Relaxed structures: CaAg5F8

In CaAg5F8, one Ag atom in 10 (4-fold site) was replaced by Cu or Au. All runs used one cell of 28 atoms, in which the atoms and the lattice relaxed.

CaAg5F8 (I-4), relaxed in PBEsol:
{"group": "I-4", "cell": {"a": 7.023, "c": 7.972}, "sites": [["Ag", "2a", 0, 0, 0], ["Ag", "8g", 0.0029, 0.2643, 0.3582], ["Ca", "2d", 0, 0.5, 0.75], ["F", "8g", 0.0011, 0.3075, 0.0141], ["F", "8g", 0.0026, 0.1934, 0.6744]]}

CaAg5F8 (I-4), relaxed in HSE06:
{"group": "I-4", "cell": {"a": 7.14, "c": 8.191}, "sites": [["Ag", "2a", 0, 0, 0], ["Ag", "8g", 0.0123, 0.2589, 0.3664], ["Ca", "2d", 0, 0.5, 0.75], ["F", "8g", 0.0053, 0.2997, 0.0226], ["F", "8g", 0.0103, 0.1996, 0.6752]]}

Cu substituting for Ag (4-fold site) in CaAg5F8 (I-4), 1 in 10, spin-polarized, relaxed in PBEsol:
{"group": "P-4", "cell": {"a": 6.836, "c": 8.01}, "sites": [["Ag", "1d", 0.5, 0.5, 0.5], ["Ag", "4h", 0.0657, 0.2655, 0.3564], ["Ag", "4h", 0.2303, 0.563, 0.1438], ["Ca", "2g", 0, 0.5, 0.7514], ["Cu", "1a", 0, 0, 0], ["F", "4h", 0.0244, 0.2781, 0.0076], ["F", "4h", 0.054, 0.1923, 0.6737], ["F", "4h", 0.193, 0.5375, 0.4944], ["F", "4h", 0.307, 0.5551, 0.8304]]}

Cu substituting for Ag (4-fold site) in CaAg5F8 (I-4), 1 in 10, spin-polarized, relaxed in HSE06:
{"group": "P-4", "cell": {"a": 6.97, "c": 8.157}, "sites": [["Ag", "1d", 0.5, 0.5, 0.5], ["Ag", "4h", 0.0753, 0.2556, 0.3605], ["Ag", "4h", 0.2421, 0.5763, 0.1341], ["Ca", "2g", 0, 0.5, 0.7458], ["Cu", "1a", 0, 0, 0], ["F", "4h", 0.0258, 0.2732, 0.0155], ["F", "4h", 0.0631, 0.1968, 0.6785], ["F", "4h", 0.2013, 0.5317, 0.4893], ["F", "4h", 0.3027, 0.5628, 0.8229]]}

Au substituting for Ag (4-fold site) in CaAg5F8 (I-4), 1 in 10, relaxed in PBEsol:
{"group": "P-4", "cell": {"a": 7.034, "c": 8.002}, "sites": [["Ag", "1d", 0.5, 0.5, 0.5], ["Ag", "4h", 0.0084, 0.264, 0.3577], ["Ag", "4h", 0.2367, 0.5071, 0.1537], ["Au", "1a", 0, 0, 0], ["Ca", "2g", 0, 0.5, 0.7419], ["F", "4h", 0.0023, 0.2884, 0.0094], ["F", "4h", 0.0083, 0.1942, 0.6713], ["F", "4h", 0.1882, 0.5017, 0.4895], ["F", "4h", 0.296, 0.5064, 0.8445]]}
